Crystal record: Sr2RhZn (P21/m)

Sr2RhZn was built from Sr2RhZn (R3m) by relaxing it anew from a structure of space group P21/m.

The geometry is from r2SCAN (VASP, 450 eV cutoff) under symmetry constraints. Values from PBEsol (VASP) and the machine-learned potential SevenNet-l3i5 follow a separate relaxation.

Computing times, on virtual CPUs of a shared Intel Xeon server
Method | k-points | One run
r2SCAN (VASP) | 7×9×5 | not given
r2SCAN (GPAW) | 7×9×5 | 12 min on 8 CPUs
PBEsol (VASP) | 7×9×5 | not given
TM (VASP) | 7×9×5 | not given
SevenNet-l3i5 | n/a | under 1 s on 1 CPU
One run is the wall time to compute the 8-atom cell from scratch, at fixed geometry with those k-points, plus any analysis of its bands, orbitals and charges, which differs between methods.

The density of states is a broadened average over interpolated bands, and can be 20% or more from the value at the Fermi level itself.

data_Sr2RhZn
_symmetry_space_group_name_H-M 'P21/m'
_symmetry_Int_Tables_number 11
_cell_length_a 6.28
_cell_length_b 4.314
_cell_length_c 8.888
_cell_angle_alpha 90
_cell_angle_beta 109.89
_cell_angle_gamma 90
loop_
_atom_site_label
_atom_site_fract_x
_atom_site_fract_y
_atom_site_fract_z
Zn1 0.3451 0.25 0.7205
Sr1 0.1924 0.75 0.4197
Sr2 0.2772 0.25 0.0592
Rh1 0.8205 0.25 0.2265

Property | Method and value
Formation energy (eV/atom) | r2SCAN gives −0.342, PBEsol gives −0.271, SevenNet-l3i5 gives −0.334
Volume per atom (Å³) | r2SCAN gives 28.31, PBEsol gives 27.15, SevenNet-l3i5 gives 28.94
Bulk modulus (GPa) | SevenNet-l3i5 gives 27
Density of states at E_F (states/eV per atom) | r2SCAN gives 0.42, PBEsol gives 0.46

It has no band gap in r2SCAN.

At 0 K, SevenNet-l3i5 finds no imaginary vibration in a supercell of 64 atoms. In r2SCAN another structure, of space group R3m, lies 34 meV/atom lower.